Relaxed structures: CsTl2NbTe4

In CsTl2NbTe4, a fraction x of the Te atoms was replaced by Se. Every composition used one cell of 8 atoms with 4 of these sites, and the atoms and the lattice relaxed.

CsTl2NbTe3Se (Cm), relaxed in PBEsol (GPAW):
{"group": "Cm", "cell": {"a": 8.904, "b": 11.98, "c": 6.895, "beta": 128.42}, "sites": [["Cs", "2a", 0.4783, 0, 0.9981], ["Nb", "2a", 0.4861, 0.5, 0.0138], ["Se", "2a", 0.3159, 0, 0.3618], ["Te", "2a", 0.4576, 0.5, 0.6169], ["Te", "4b", 0.3379, 0.3091, 0.0064], ["Tl", "4b", 0.2931, 0.2457, 0.4982]]}

CsTl2NbTe3Se (Cm), relaxed in r2SCAN (VASP):
{"group": "Cm", "cell": {"a": 9.166, "b": 12.18, "c": 7.164, "beta": 128.63}, "sites": [["Cs", "2a", 0.0185, 0.5, 0.0006], ["Nb", "2a", 0.01, 0, 0.9895], ["Se", "2a", 0.1887, 0.5, 0.6478], ["Te", "2a", 0.0394, 0, 0.3762], ["Te", "4b", 0.1602, 0.186, 0.9941], ["Tl", "4b", 0.2115, 0.255, 0.4988]]}

CsTl2NbTe2Se2 (Fmm2), relaxed in PBEsol (GPAW):
{"group": "Fmm2", "cell": {"a": 10.414, "b": 12.005, "c": 8.869}, "sites": [["Cs", "4a", 0, 0, 0.5329], ["Nb", "4a", 0, 0, 0.0245], ["Se", "8d", 0.184, 0, 0.8669], ["Te", "8c", 0, 0.1914, 0.169], ["Tl", "8b", 0.25, 0.25, 0.4353]]}

CsTl2NbTe2Se2 (Fmm2), relaxed in r2SCAN (VASP):
{"group": "Fmm2", "cell": {"a": 10.702, "b": 12.265, "c": 9.107}, "sites": [["Cs", "4a", 0, 0, 0.5328], ["Nb", "4a", 0, 0, 0.0217], ["Se", "8d", 0.1803, 0, 0.8685], ["Te", "8c", 0, 0.1866, 0.1684], ["Tl", "8b", 0.25, 0.25, 0.4358]]}

CsTl2NbTeSe3 (Cm), relaxed in PBEsol (GPAW):
{"group": "Cm", "cell": {"a": 8.723, "b": 10.514, "c": 7.222, "beta": 125.43}, "sites": [["Cs", "2a", 0.475, 0, 0.9977], ["Nb", "2a", 0.4753, 0.5, 0.9909], ["Se", "2a", 0.1645, 0.5, 0.6398], ["Se", "4b", 0.1351, 0.184, 0.9927], ["Te", "2a", 0.0193, 0, 0.3835], ["Tl", "4b", 0.2978, 0.2597, 0.5013]]}

CsTl2NbTeSe3 (Cm), relaxed in r2SCAN (VASP):
{"group": "Cm", "cell": {"a": 8.929, "b": 10.804, "c": 7.399, "beta": 125.72}, "sites": [["Cs", "2a", 0.4739, 0, 0.9926], ["Nb", "2a", 0.4786, 0.5, 0.9923], ["Se", "2a", 0.1707, 0.5, 0.65], ["Se", "4b", 0.1342, 0.1803, 0.9929], ["Te", "2a", 0.0148, 0, 0.3744], ["Tl", "4b", 0.2968, 0.2621, 0.5024]]}
